Relaxed structures: Sc2Ge2S5

In a sheet of Sc2Ge2S5, one S atom in 20 (next to 3 Sc) was replaced by Cl, As or Br. All runs used one cell of 36 atoms, in which the atoms and the in-plane lattice relaxed.

A sheet of Sc2Ge2S5, relaxed in PBEsol (VASP):
36
Lattice="7.4581 0 0 -3.7291 6.4589 0 0 0 25.1462" pbc="T T F"
S 1.865 1.076 6.556
S 5.594 1.076 6.556
S 0 4.306 6.556
S 3.729 4.306 6.556
Sc 0 0 7.751
Sc 3.729 0 7.751
Sc -1.865 3.229 7.751
Sc 1.865 3.229 7.751
S 0 2.153 9.442
S 3.729 2.153 9.442
S -1.865 5.382 9.442
S 1.865 5.382 9.442
Ge 1.865 1.076 11.018
Ge 5.594 1.076 11.018
Ge 0 4.306 11.018
Ge 3.729 4.306 11.018
S 0 0 12.573
S 3.729 0 12.573
S -1.865 3.229 12.573
S 1.865 3.229 12.573
Ge 0 2.153 14.128
Ge 3.729 2.153 14.128
Ge -1.865 5.382 14.128
Ge 1.865 5.382 14.128
S 1.865 1.076 15.705
S 5.594 1.076 15.705
S 0 4.306 15.705
S 3.729 4.306 15.705
Sc 0 0 17.395
Sc 3.729 0 17.395
Sc -1.865 3.229 17.395
Sc 1.865 3.229 17.395
S 0 2.153 18.59
S 3.729 2.153 18.59
S -1.865 5.382 18.59
S 1.865 5.382 18.59

Cl substituting for S (next to 3 Sc) in a sheet of Sc2Ge2S5, 1 in 20, spin-polarized, relaxed in PBEsol (VASP):
36
Lattice="7.4675 0 0 -3.7337 6.467 0 0 0 25.1462" pbc="T T F"
S 1.866 1.078 6.581
S 5.602 1.078 6.581
S 0 4.31 6.581
S 3.734 4.311 6.574
Sc 3.734 0 7.774
Sc 1.87 3.235 7.769
Sc 5.598 3.235 7.769
Sc 3.734 6.464 7.769
S 0 2.156 9.472
S 3.734 2.154 9.465
S -1.865 5.39 9.465
S 1.865 5.39 9.465
Ge 1.859 1.082 11.005
Ge 5.608 1.082 11.005
Ge 0 4.303 11.005
Ge 3.734 4.311 11.034
S 3.734 0 12.591
S 1.87 3.235 12.582
S 5.597 3.235 12.582
S 3.734 6.463 12.582
Ge 3.734 2.143 14.098
Ge -1.856 5.396 14.098
Ge 1.856 5.396 14.098
Ge 0 2.156 14.15
S 1.848 1.089 15.717
S 5.619 1.089 15.717
S 0 4.29 15.717
S 3.734 4.311 15.697
Sc 1.941 3.276 17.317
Sc 5.526 3.276 17.317
Sc 3.734 6.381 17.317
Sc 3.734 0 17.353
Cl 0 2.156 18.63
S 3.734 2.158 18.584
S -1.868 5.388 18.584
S 1.868 5.388 18.584

As substituting for S (next to 3 Sc) in a sheet of Sc2Ge2S5, 1 in 20, spin-polarized, relaxed in PBEsol (VASP):
36
Lattice="7.4529 0 0 -3.7265 6.4544 0 0 0 25.1462" pbc="T T F"
S 1.863 1.076 6.548
S 5.59 1.076 6.548
S 0 4.303 6.548
S 3.726 4.303 6.545
Sc 3.726 0 7.745
Sc -1.864 3.228 7.743
Sc 1.864 3.228 7.743
Sc -3.726 6.453 7.743
S 0 2.151 9.427
S 3.726 2.152 9.429
S -1.864 5.378 9.429
S 1.864 5.378 9.429
Ge 1.861 1.077 11.019
Ge 5.591 1.077 11.019
Ge 0 4.301 11.019
Ge 3.726 4.303 11.033
S 3.726 0 12.546
S -1.864 3.228 12.562
S 1.864 3.228 12.562
S -3.726 6.453 12.562
Ge 3.726 2.137 14.135
Ge 0 2.151 14.144
Ge -1.851 5.386 14.135
Ge 1.851 5.386 14.135
S 1.859 1.078 15.693
S 5.594 1.078 15.693
S 0 4.298 15.693
S 3.726 4.303 15.672
Sc 3.726 0 17.427
Sc 1.887 3.241 17.382
Sc 5.566 3.241 17.382
Sc 3.726 6.427 17.382
S 3.726 2.145 18.597
S -1.858 5.382 18.597
S 1.858 5.382 18.597
As 0 2.151 18.764

Br substituting for S (next to 3 Sc) in a sheet of Sc2Ge2S5, 1 in 20, spin-polarized, relaxed in PBEsol (VASP):
36
Lattice="7.4786 0 0 -3.7393 6.4767 0 0 0 25.1462" pbc="T T F"
S 1.868 1.08 6.584
S 5.61 1.08 6.584
S 0 4.316 6.584
S 3.739 4.318 6.578
Sc 3.739 0 7.774
Sc 1.872 3.24 7.769
Sc 5.606 3.24 7.769
Sc 3.739 6.473 7.769
S 0 2.159 9.469
S 3.739 2.156 9.463
S -1.867 5.399 9.463
S 1.867 5.399 9.463
Ge 1.864 1.083 11.001
Ge 5.615 1.083 11.001
Ge 0 4.311 11.001
Ge 3.739 4.318 11.039
S 3.739 0 12.579
S 1.875 3.241 12.577
S 5.604 3.241 12.577
S 3.739 6.471 12.577
Ge 3.739 2.146 14.087
Ge -1.858 5.404 14.087
Ge 1.858 5.404 14.087
Ge 0 2.159 14.154
S 1.845 1.094 15.712
S 5.633 1.094 15.712
S 0 4.289 15.712
S 3.739 4.318 15.671
Sc 3.739 0 17.344
Sc 1.955 3.287 17.304
Sc 5.524 3.287 17.304
Sc 3.739 6.378 17.304
S 3.739 2.157 18.567
S -1.868 5.398 18.567
S 1.868 5.398 18.567
Br 0 2.159 18.834
